Relaxed structures: Tl2FBr

In Tl2FBr, every Tl atom was replaced by Na, Ag, In or Cs. Each began in the structure of Tl2FBr, and the atoms and the lattice relaxed within its symmetry.

Cs2FBr (P4/mmm), unstable to distortion according to a learned potential, relaxed in PBEsol (ABINIT):
{"group": "P4/mmm", "cell": {"a": 4.792, "c": 6.784}, "sites": [["Br", "1d", 0.5, 0.5, 0.5], ["Cs", "1b", 0, 0, 0.5], ["Cs", "1c", 0.5, 0.5, 0], ["F", "1a", 0, 0, 0]]}

Cs2FBr (P4/mmm), held on the lattice of Tl2FBr, relaxed in PBEsol (ABINIT):
{"group": "P4/mmm", "cell": {"a": 4.391, "c": 6.234}, "sites": [["Br", "1d", 0.5, 0.5, 0.5], ["Cs", "1b", 0, 0, 0.5], ["Cs", "1c", 0.5, 0.5, 0], ["F", "1a", 0, 0, 0]]}
